Computed properties of Co3PdGe4 (C2/m)

The starting structure is that of CoGe (C2/m), with 1/4 of the Co replaced by Pd in one ordered arrangement.

We optimised the atoms and lattice with plane-wave PBE in GPAW, keeping the symmetry. For comparison we relaxed it with the machine-learned potential MACE-MPA-0.

Computing times, on virtual CPUs of a shared server
Method | k-points | One run
PBE (GPAW) | 11×11×8 | 8.8 min on 8 CPUs
MACE-MPA-0 | n/a | under 1 s on 1 CPU
One run is the wall time to compute the 8-atom cell from scratch, at fixed geometry with those k-points, plus any analysis of its bands, orbitals and charges, which differs between methods.

The density of states is a broadened average over interpolated bands, and can be 20% or more from the value at the Fermi level itself. The properties listed below are for a state with no moment on Co.

The crystal is monoclinic (C2/m). Its primitive cell in POSCAR format:
Co3PdGe4
1.0
5.9116 -1.9225 -0.1427
5.9116 1.9225 -0.1427
-0.935 0 5.0155
Co Ge Pd
3 4 1
Direct
0 0 0.5
0.793 0.793 0.6713
0.207 0.207 0.3287
0.8114 0.8114 0.1759
0.1886 0.1886 0.8241
0.589 0.589 0.3488
0.411 0.411 0.6512
0 0 0

Formation energy (eV/atom): PBE gives −0.207, MACE-MPA-0 gives −0.232
Volume per atom (Å³): PBE gives 14.19, MACE-MPA-0 gives 13.91
Bulk modulus (GPa): MACE-MPA-0 gives 151
Density of states at E_F (states/eV per atom): PBE gives 0.67

It has no band gap in PBE, and the states at the Fermi level are mainly Co d.

At 0 K, MACE-MPA-0 finds no imaginary vibration in a supercell of 64 atoms.